Relaxed structures: TaAl3

In TaAl3, one Ta atom in 9 was replaced by In, Sb or Au. All runs used one cell of 36 atoms, in which the atoms and the lattice relaxed.

In substituting for Ta in TaAl3 (I4/mmm), 1 in 9, relaxed in r2SCAN:
{"group": "I4/mmm", "cell": {"a": 11.644, "c": 8.476}, "sites": [["Al", "2b", 0, 0, 0.5], ["Al", "4d", 0, 0.5, 0.25], ["Al", "8h", 0.1717, 0.1717, 0], ["Al", "8j", 0, 0.3341, 0.5], ["Al", "16k", 0.1667, 0.3333, 0.25], ["Al", "16n", 0, 0.1722, 0.252], ["In", "2a", 0, 0, 0], ["Ta", "8h", 0.1639, 0.1639, 0.5], ["Ta", "8i", 0, 0.3341, 0]]}

In substituting for Ta in TaAl3 (I4/mmm), 1 in 9, relaxed in PBEsol:
{"group": "I4/mmm", "cell": {"a": 11.629, "c": 8.474}, "sites": [["Al", "2b", 0, 0, 0.5], ["Al", "4d", 0, 0.5, 0.25], ["Al", "8h", 0.1716, 0.1716, 0], ["Al", "8j", 0, 0.3341, 0.5], ["Al", "16k", 0.1667, 0.3333, 0.25], ["Al", "16n", 0, 0.1723, 0.2523], ["In", "2a", 0, 0, 0], ["Ta", "8h", 0.1638, 0.1638, 0.5], ["Ta", "8i", 0, 0.3341, 0]]}

In substituting for Ta in TaAl3 (I4/mmm), 1 in 9, relaxed in HSE06:
{"group": "I4/mmm", "cell": {"a": 11.653, "c": 8.499}, "sites": [["Al", "2b", 0, 0, 0.5], ["Al", "4d", 0, 0.5, 0.25], ["Al", "8h", 0.1722, 0.1722, 0], ["Al", "8j", 0, 0.3342, 0.5], ["Al", "16k", 0.1667, 0.3333, 0.25], ["Al", "16n", 0, 0.1724, 0.2525], ["In", "2a", 0, 0, 0], ["Ta", "8h", 0.1637, 0.1637, 0.5], ["Ta", "8i", 0, 0.3339, 0]]}

Sb substituting for Ta in TaAl3 (I4/mmm), 1 in 9, relaxed in r2SCAN:
{"group": "I4/mmm", "cell": {"a": 11.64, "c": 8.517}, "sites": [["Al", "2b", 0, 0, 0.5], ["Al", "4d", 0, 0.5, 0.25], ["Al", "8h", 0.1706, 0.1706, 0], ["Al", "8j", 0, 0.3339, 0.5], ["Al", "16k", 0.1665, 0.3335, 0.25], ["Al", "16n", 0, 0.1725, 0.254], ["Sb", "2a", 0, 0, 0], ["Ta", "8h", 0.1647, 0.1647, 0.5], ["Ta", "8i", 0, 0.3351, 0]]}

Sb substituting for Ta in TaAl3 (I4/mmm), 1 in 9, relaxed in PBEsol:
{"group": "I4/mmm", "cell": {"a": 11.622, "c": 8.518}, "sites": [["Al", "2b", 0, 0, 0.5], ["Al", "4d", 0, 0.5, 0.25], ["Al", "8h", 0.1707, 0.1707, 0], ["Al", "8j", 0, 0.3341, 0.5], ["Al", "16k", 0.1666, 0.3334, 0.25], ["Al", "16n", 0, 0.1726, 0.2544], ["Sb", "2a", 0, 0, 0], ["Ta", "8h", 0.1646, 0.1646, 0.5], ["Ta", "8i", 0, 0.335, 0]]}

Sb substituting for Ta in TaAl3 (I4/mmm), 1 in 9, relaxed in HSE06:
{"group": "I4/mmm", "cell": {"a": 11.643, "c": 8.549}, "sites": [["Al", "2b", 0, 0, 0.5], ["Al", "4d", 0, 0.5, 0.25], ["Al", "8h", 0.1708, 0.1708, 0], ["Al", "8j", 0, 0.3341, 0.5], ["Al", "16k", 0.1665, 0.3335, 0.25], ["Al", "16n", 0, 0.1726, 0.2549], ["Sb", "2a", 0, 0, 0], ["Ta", "8h", 0.1646, 0.1646, 0.5], ["Ta", "8i", 0, 0.3349, 0]]}

Au substituting for Ta in TaAl3 (I4/mmm), 1 in 9, relaxed in r2SCAN:
{"group": "I4/mmm", "cell": {"a": 11.609, "c": 8.413}, "sites": [["Al", "2b", 0, 0, 0.5], ["Al", "4d", 0, 0.5, 0.25], ["Al", "8h", 0.1672, 0.1672, 0], ["Al", "8j", 0, 0.3333, 0.5], ["Al", "16k", 0.1667, 0.3333, 0.25], ["Al", "16n", 0, 0.1705, 0.2484], ["Au", "2a", 0, 0, 0], ["Ta", "8h", 0.1637, 0.1637, 0.5], ["Ta", "8i", 0, 0.3354, 0]]}

Au substituting for Ta in TaAl3 (I4/mmm), 1 in 9, relaxed in PBEsol:
{"group": "I4/mmm", "cell": {"a": 11.59, "c": 8.413}, "sites": [["Al", "2b", 0, 0, 0.5], ["Al", "4d", 0, 0.5, 0.25], ["Al", "8h", 0.167, 0.167, 0], ["Al", "8j", 0, 0.3333, 0.5], ["Al", "16k", 0.1668, 0.3332, 0.25], ["Al", "16n", 0, 0.1705, 0.2486], ["Au", "2a", 0, 0, 0], ["Ta", "8h", 0.1637, 0.1637, 0.5], ["Ta", "8i", 0, 0.3355, 0]]}

Au substituting for Ta in TaAl3 (I4/mmm), 1 in 9, relaxed in r2SCAN+SOC:
{"group": "I4/mmm", "cell": {"a": 11.607, "c": 8.407}, "sites": [["Al", "2b", 0, 0, 0.5], ["Al", "4d", 0, 0.5, 0.25], ["Al", "8h", 0.1671, 0.1671, 0], ["Al", "8j", 0, 0.3333, 0.5], ["Al", "16k", 0.1667, 0.3333, 0.25], ["Al", "16n", 0, 0.1704, 0.2482], ["Au", "2a", 0, 0, 0], ["Ta", "8h", 0.1637, 0.1637, 0.5], ["Ta", "8i", 0, 0.3355, 0]]}

Au substituting for Ta in TaAl3 (I4/mmm), 1 in 9, relaxed in HSE06:
{"group": "I4/mmm", "cell": {"a": 11.613, "c": 8.439}, "sites": [["Al", "2b", 0, 0, 0.5], ["Al", "4d", 0, 0.5, 0.25], ["Al", "8h", 0.1676, 0.1676, 0], ["Al", "8j", 0, 0.3333, 0.5], ["Al", "16k", 0.1667, 0.3333, 0.25], ["Al", "16n", 0, 0.1705, 0.2489], ["Au", "2a", 0, 0, 0], ["Ta", "8h", 0.1636, 0.1636, 0.5], ["Ta", "8i", 0, 0.3351, 0]]}
